Relaxed structures: PtPdNi2Si4

In PtPdNi2Si4, every Pt atom was replaced by Ge or Ir. Each began in the structure of PtPdNi2Si4, and the atoms and the lattice relaxed within its symmetry.

IrPdNi2Si4 (Pm), relaxed in PBE (GPAW):
{"group": "Pm", "cell": {"a": 5.371, "b": 3.431, "c": 5.926, "beta": 90.33}, "sites": [["Ir", "1a", 0.5075, 0, 0.3104], ["Ni", "1a", 0.005, 0, 0.1955], ["Ni", "1b", 0.4965, 0.5, 0.6947], ["Pd", "1b", 0.9932, 0.5, 0.8113], ["Si", "1a", 0.1857, 0, 0.5749], ["Si", "1a", 0.6678, 0, 0.9213], ["Si", "1b", 0.3255, 0.5, 0.0774], ["Si", "1b", 0.8188, 0.5, 0.4144]]}

GePdNi2Si4 (Pm), held on the lattice of PtPdNi2Si4, relaxed in PBE (GPAW):
{"group": "Pm", "cell": {"a": 5.419, "b": 3.475, "c": 5.883, "beta": 90.04}, "sites": [["Ge", "1a", 0.5226, 0, 0.317], ["Ni", "1a", 0.9917, 0, 0.1994], ["Ni", "1b", 0.491, 0.5, 0.6797], ["Pd", "1b", 0.9759, 0.5, 0.831], ["Si", "1a", 0.1745, 0, 0.5845], ["Si", "1a", 0.654, 0, 0.8999], ["Si", "1b", 0.3302, 0.5, 0.0618], ["Si", "1b", 0.86, 0.5, 0.4267]]}
